Relaxed structures: TlAsF6

Biaxial strain was applied to TlAsF6 in the (11-20) plane. Positive strain is tensile. The atoms and the rest of the lattice relaxed, so that the only stress is the imposed one.

TlAsF6 (R-3), relaxed in PBEsol (our DFT code) (doubtful: two programs disagree under PBEsol):
{"group": "R-3", "cell": {"a": 7.618, "c": 7.5}, "sites": [["As", "3b", 0, 0, 0.5], ["F", "18f", 0.0752, 0.8624, 0.6366], ["Tl", "3a", 0, 0, 0]]}

TlAsF6 (R-3), relaxed in BEEF-vdW (VASP):
{"group": "R-3", "cell": {"a": 7.777, "c": 7.933}, "sites": [["As", "3b", 0, 0, 0.5], ["F", "18f", 0.0634, 0.8537, 0.631], ["Tl", "3a", 0, 0, 0]]}

TlAsF6 (R-3), -3% biaxial strain in the (11-20) plane, relaxed in r2SCAN (our DFT code):
{"group": "P-1", "cell": {"a": 4.84, "b": 4.96, "c": 5.0, "alpha": 99.78, "beta": 96.52, "gamma": 96.98}, "sites": [["As", "1h", 0.5, 0.5, 0.5], ["F", "2i", 0.2003, 0.3111, 0.5734], ["F", "2i", 0.3061, 0.5702, 0.2111], ["F", "2i", 0.4239, 0.7998, 0.6975], ["Tl", "1a", 0, 0, 0]]}

TlAsF6 (R-3), -3% biaxial strain in the (11-20) plane, relaxed in PBEsol (our DFT code):
{"group": "P-1", "cell": {"a": 4.906, "b": 5.046, "c": 5.074, "alpha": 100.7, "beta": 97.4, "gamma": 97.51}, "sites": [["As", "1h", 0.5, 0.5, 0.5], ["F", "2i", 0.2118, 0.2954, 0.569], ["F", "2i", 0.291, 0.5686, 0.2212], ["F", "2i", 0.4222, 0.7876, 0.7126], ["Tl", "1a", 0, 0, 0]]}

TlAsF6 (R-3), -3% biaxial strain in the (11-20) plane, relaxed in BEEF-vdW (VASP):
{"group": "P-1", "cell": {"a": 5.054, "b": 5.186, "c": 5.221, "alpha": 99.43, "beta": 96.19, "gamma": 96.49}, "sites": [["As", "1h", 0.5, 0.5, 0.5], ["F", "2i", 0.2116, 0.3106, 0.5748], ["F", "2i", 0.3047, 0.5712, 0.2215], ["F", "2i", 0.4216, 0.7888, 0.6979], ["Tl", "1a", 0, 0, 0]]}

TlAsF6 (R-3), -1.5% biaxial strain in the (11-20) plane, relaxed in r2SCAN (our DFT code):
{"group": "P-1", "cell": {"a": 4.915, "b": 4.975, "c": 4.993, "alpha": 98.36, "beta": 96.74, "gamma": 96.95}, "sites": [["As", "1h", 0.5, 0.5, 0.5], ["F", "2i", 0.206, 0.3087, 0.5748], ["F", "2i", 0.3063, 0.5739, 0.2115], ["F", "2i", 0.4234, 0.7937, 0.6958], ["Tl", "1a", 0, 0, 0]]}

TlAsF6 (R-3), -1.5% biaxial strain in the (11-20) plane, relaxed in PBEsol (our DFT code):
{"group": "P-1", "cell": {"a": 4.982, "b": 5.052, "c": 5.06, "alpha": 99.15, "beta": 97.53, "gamma": 97.62}, "sites": [["As", "1h", 0.5, 0.5, 0.5], ["F", "2i", 0.2182, 0.2921, 0.5722], ["F", "2i", 0.2903, 0.5722, 0.2226], ["F", "2i", 0.4227, 0.7812, 0.7116], ["Tl", "1a", 0, 0, 0]]}

TlAsF6 (R-3), -1.5% biaxial strain in the (11-20) plane, relaxed in BEEF-vdW (VASP):
{"group": "P-1", "cell": {"a": 5.132, "b": 5.197, "c": 5.215, "alpha": 97.97, "beta": 96.22, "gamma": 96.65}, "sites": [["As", "1h", 0.5, 0.5, 0.5], ["F", "2i", 0.216, 0.3086, 0.5765], ["F", "2i", 0.3065, 0.5756, 0.2221], ["F", "2i", 0.4222, 0.7834, 0.6962], ["Tl", "1a", 0, 0, 0]]}

TlAsF6 (R-3), +1.5% biaxial strain in the (11-20) plane, relaxed in r2SCAN (our DFT code):
{"group": "P-1", "cell": {"a": 4.99, "b": 5.003, "c": 5.064, "alpha": 96.91, "beta": 97.16, "gamma": 95.56}, "sites": [["As", "1h", 0.5, 0.5, 0.5], ["F", "2i", 0.2119, 0.5797, 0.3066], ["F", "2i", 0.3092, 0.2167, 0.5771], ["F", "2i", 0.4205, 0.6955, 0.7825], ["Tl", "1a", 0, 0, 0]]}

TlAsF6 (R-3), +1.5% biaxial strain in the (11-20) plane, relaxed in PBEsol (our DFT code):
{"group": "P-1", "cell": {"a": 5.055, "b": 5.057, "c": 5.134, "alpha": 97.75, "beta": 97.86, "gamma": 96.15}, "sites": [["As", "1h", 0.5, 0.5, 0.5], ["F", "2i", 0.2274, 0.5804, 0.2877], ["F", "2i", 0.2896, 0.2301, 0.5734], ["F", "2i", 0.4191, 0.7134, 0.7688], ["Tl", "1a", 0, 0, 0]]}

TlAsF6 (R-3), +1.5% biaxial strain in the (11-20) plane, relaxed in BEEF-vdW (VASP):
{"group": "P-1", "cell": {"a": 5.21, "b": 5.219, "c": 5.288, "alpha": 96.48, "beta": 96.77, "gamma": 95.07}, "sites": [["As", "1h", 0.5, 0.5, 0.5], ["F", "2i", 0.222, 0.5815, 0.3068], ["F", "2i", 0.3092, 0.2271, 0.5792], ["F", "2i", 0.4193, 0.6961, 0.7723], ["Tl", "1a", 0, 0, 0]]}

TlAsF6 (R-3), +3% biaxial strain in the (11-20) plane, relaxed in r2SCAN (our DFT code) (doubtful: two programs disagree under PBEsol):
{"group": "P-1", "cell": {"a": 4.992, "b": 5.015, "c": 5.139, "alpha": 96.88, "beta": 97.39, "gamma": 94.16}, "sites": [["As", "1h", 0.5, 0.5, 0.5], ["F", "2i", 0.2115, 0.5822, 0.3074], ["F", "2i", 0.3127, 0.2208, 0.5769], ["F", "2i", 0.4178, 0.6967, 0.7774], ["Tl", "1a", 0, 0, 0]]}

TlAsF6 (R-3), +3% biaxial strain in the (11-20) plane, relaxed in PBEsol (our DFT code) (doubtful: two programs disagree under PBEsol):
{"group": "P-1", "cell": {"a": 5.058, "b": 5.059, "c": 5.209, "alpha": 97.8, "beta": 98.04, "gamma": 94.67}, "sites": [["As", "1h", 0.5, 0.5, 0.5], ["F", "2i", 0.2309, 0.585, 0.2856], ["F", "2i", 0.2895, 0.2349, 0.5692], ["F", "2i", 0.4131, 0.7153, 0.7622], ["Tl", "1a", 0, 0, 0]]}

TlAsF6 (R-3), +3% biaxial strain in the (11-20) plane, relaxed in BEEF-vdW (VASP):
{"group": "P-1", "cell": {"a": 5.215, "b": 5.225, "c": 5.367, "alpha": 96.53, "beta": 96.9, "gamma": 93.62}, "sites": [["As", "1h", 0.5, 0.5, 0.5], ["F", "2i", 0.2224, 0.5858, 0.3083], ["F", "2i", 0.3114, 0.2317, 0.5788], ["F", "2i", 0.4177, 0.6982, 0.7679], ["Tl", "1a", 0, 0, 0]]}

TlAsF6 (R-3), +3% biaxial strain in the (11-20) plane, other dimensions held, relaxed in r2SCAN (our DFT code):
{"group": "P-1", "cell": {"a": 5.056, "b": 5.056, "c": 5.139, "alpha": 97.06, "beta": 97.06, "gamma": 95.26}, "sites": [["As", "1h", 0.5, 0.5, 0.5], ["F", "2i", 0.2241, 0.3062, 0.576], ["F", "2i", 0.3011, 0.5812, 0.2251], ["F", "2i", 0.4187, 0.7798, 0.696], ["Tl", "1a", 0, 0, 0]]}

TlAsF6 (R-3), +3% biaxial strain in the (11-20) plane, other dimensions held, relaxed in PBEsol (our DFT code):
{"group": "P-1", "cell": {"a": 5.124, "b": 5.124, "c": 5.209, "alpha": 97.82, "beta": 97.82, "gamma": 96.01}, "sites": [["As", "1h", 0.5, 0.5, 0.5], ["F", "2i", 0.2386, 0.2856, 0.571], ["F", "2i", 0.2837, 0.583, 0.2404], ["F", "2i", 0.4189, 0.7625, 0.7164], ["Tl", "1a", 0, 0, 0]]}

TlAsF6 (R-3), +3% biaxial strain in the (11-20) plane, other dimensions held, relaxed in BEEF-vdW (VASP):
{"group": "P-1", "cell": {"a": 5.28, "b": 5.28, "c": 5.367, "alpha": 96.64, "beta": 96.64, "gamma": 94.84}, "sites": [["As", "1h", 0.5, 0.5, 0.5], ["F", "2i", 0.2354, 0.3053, 0.5784], ["F", "2i", 0.3, 0.5815, 0.2352], ["F", "2i", 0.4166, 0.7693, 0.6958], ["Tl", "1a", 0, 0, 0]]}
